Relaxed structures: NbMo3Se6Te2

In NbMo3Se6Te2, one Te atom in 8 (site 1 of 2) was replaced by P or I. All runs used one cell of 48 atoms, in which the atoms and the lattice relaxed.

P substituting for Te (site 1 of 2) in NbMo3Se6Te2 (P3m1), 1 in 8, relaxed in r2SCAN+rVV10:
{"group": "P3m1", "cell": {"a": 6.795, "c": 26.397}, "sites": [["Mo", "1a", 0, 0, 0.3793], ["Mo", "1a", 0, 0, 0.8673], ["Mo", "1c", "2/3", "1/3", 0.1248], ["Mo", "3d", 0.0004, 0.5002, 0.3788], ["Mo", "3d", 0.1606, 0.3211, 0.1246], ["Mo", "3d", 0.5001, 0.0001, 0.8672], ["Nb", "1c", "2/3", "1/3", 0.624], ["Nb", "3d", 0.1667, 0.3333, 0.624], ["P", "1a", 0, 0, 0.181], ["Se", "1a", 0, 0, 0.0605], ["Se", "1a", 0, 0, 0.56], ["Se", "1a", 0, 0, 0.6878], ["Se", "1c", "2/3", "1/3", 0.3175], ["Se", "1c", "2/3", "1/3", 0.4404], ["Se", "1c", "2/3", "1/3", 0.8065], ["Se", "3d", 0, 0.5, 0.6878], ["Se", "3d", 0.1658, 0.3315, 0.3173], ["Se", "3d", 0.1666, 0.3332, 0.8066], ["Se", "3d", 0.167, 0.3339, 0.4406], ["Se", "3d", 0.5, 0, 0.5601], ["Se", "3d", 0.5005, 0.0009, 0.0645], ["Te", "1c", "2/3", "1/3", 0.9381], ["Te", "3d", 0.0015, 0.5007, 0.1948], ["Te", "3d", 0.1668, 0.3336, 0.938]]}

P substituting for Te (site 1 of 2) in NbMo3Se6Te2 (P3m1), 1 in 8, relaxed in rVV10:
{"group": "P3m1", "cell": {"a": 6.895, "c": 26.498}, "sites": [["Mo", "1a", 0, 0, 0.3796], ["Mo", "1a", 0, 0, 0.8671], ["Mo", "1c", "2/3", "1/3", 0.1249], ["Mo", "3d", 0.0005, 0.5002, 0.3791], ["Mo", "3d", 0.1604, 0.3208, 0.1248], ["Mo", "3d", 0.5001, 0.0002, 0.867], ["Nb", "1c", "2/3", "1/3", 0.6238], ["Nb", "3d", 0.1667, 0.3333, 0.6238], ["P", "1a", 0, 0, 0.1816], ["Se", "1a", 0, 0, 0.0596], ["Se", "1a", 0, 0, 0.559], ["Se", "1a", 0, 0, 0.6884], ["Se", "1c", "2/3", "1/3", 0.3169], ["Se", "1c", "2/3", "1/3", 0.4416], ["Se", "1c", "2/3", "1/3", 0.8054], ["Se", "3d", 0, 0.5, 0.6884], ["Se", "3d", 0.1656, 0.3313, 0.3167], ["Se", "3d", 0.1666, 0.3332, 0.8055], ["Se", "3d", 0.167, 0.334, 0.4418], ["Se", "3d", 0.5, 0, 0.5591], ["Se", "3d", 0.5004, 0.0008, 0.0637], ["Te", "1c", "2/3", "1/3", 0.9389], ["Te", "3d", 0.0014, 0.5007, 0.1959], ["Te", "3d", 0.1668, 0.3337, 0.9387]]}

I substituting for Te (site 1 of 2) in NbMo3Se6Te2 (P3m1), 1 in 8, relaxed in r2SCAN+rVV10:
{"group": "P3m1", "cell": {"a": 6.807, "c": 26.538}, "sites": [["I", "1a", 0, 0, 0.1971], ["Mo", "1a", 0, 0, 0.3801], ["Mo", "1a", 0, 0, 0.8663], ["Mo", "1c", "2/3", "1/3", 0.1236], ["Mo", "3d", 0.1679, 0.3358, 0.1237], ["Mo", "3d", 0.5, 0, 0.8663], ["Mo", "3d", 0.5001, 0.0002, 0.3801], ["Nb", "1c", "2/3", "1/3", 0.6233], ["Nb", "3d", 0.1666, 0.3332, 0.6233], ["Se", "1a", 0, 0, 0.0635], ["Se", "1a", 0, 0, 0.5597], ["Se", "1a", 0, 0, 0.6866], ["Se", "1c", "2/3", "1/3", 0.319], ["Se", "1c", "2/3", "1/3", 0.4416], ["Se", "1c", "2/3", "1/3", 0.8056], ["Se", "3d", 0, 0.5, 0.6866], ["Se", "3d", 0, 0.5, 0.5597], ["Se", "3d", 0.0024, 0.5012, 0.0628], ["Se", "3d", 0.1666, 0.3333, 0.4416], ["Se", "3d", 0.1667, 0.3334, 0.8056], ["Se", "3d", 0.1667, 0.3335, 0.319], ["Te", "1c", "2/3", "1/3", 0.9363], ["Te", "3d", 0.1666, 0.3333, 0.9363], ["Te", "3d", 0.5005, 0.0011, 0.1941]]}

I substituting for Te (site 1 of 2) in NbMo3Se6Te2 (P3m1), 1 in 8, relaxed in rVV10:
{"group": "P3m1", "cell": {"a": 6.907, "c": 26.657}, "sites": [["I", "1a", 0, 0, 0.1981], ["Mo", "1a", 0, 0, 0.3802], ["Mo", "1a", 0, 0, 0.8661], ["Mo", "1c", "2/3", "1/3", 0.1232], ["Mo", "3d", 0.1671, 0.3341, 0.1234], ["Mo", "3d", 0.5, 0, 0.8662], ["Mo", "3d", 0.5001, 0.0003, 0.3803], ["Nb", "1c", "2/3", "1/3", 0.6234], ["Nb", "3d", 0.1667, 0.3333, 0.6234], ["Se", "1a", 0, 0, 0.0621], ["Se", "1a", 0, 0, 0.5591], ["Se", "1a", 0, 0, 0.6875], ["Se", "1c", "2/3", "1/3", 0.3183], ["Se", "1c", "2/3", "1/3", 0.4427], ["Se", "1c", "2/3", "1/3", 0.8047], ["Se", "3d", 0, 0.5, 0.5591], ["Se", "3d", 0.0027, 0.5013, 0.0617], ["Se", "3d", 0.1666, 0.3333, 0.4426], ["Se", "3d", 0.1667, 0.3334, 0.8047], ["Se", "3d", 0.1668, 0.3336, 0.3184], ["Se", "3d", 0.5, 0, 0.6875], ["Te", "1c", "2/3", "1/3", 0.9371], ["Te", "3d", 0.1666, 0.3333, 0.9371], ["Te", "3d", 0.5005, 0.0009, 0.1948]]}
